Relaxed structures: NiCoZnSi

In NiCoZnSi at 6 GPa, every Co atom was replaced by Rh or Ir. Each began in the structure of NiCoZnSi, and the atoms and the lattice relaxed at 6 GPa within its symmetry.

NiRhZnSi (F-43m), at 6 GPa, relaxed in PBE (VASP):
{"group": "F-43m", "cell": {"a": 5.829}, "sites": [["Ni", "4a", 0, 0, 0], ["Rh", "4d", 0.25, 0.25, 0.75], ["Si", "4b", 0, 0, 0.5], ["Zn", "4c", 0.25, 0.25, 0.25]]}

NiIrZnSi (F-43m), at 6 GPa, relaxed in PBE (VASP):
{"group": "F-43m", "cell": {"a": 5.86}, "sites": [["Ir", "4d", 0.25, 0.25, 0.75], ["Ni", "4a", 0, 0, 0], ["Si", "4b", 0, 0, 0.5], ["Zn", "4c", 0.25, 0.25, 0.25]]}
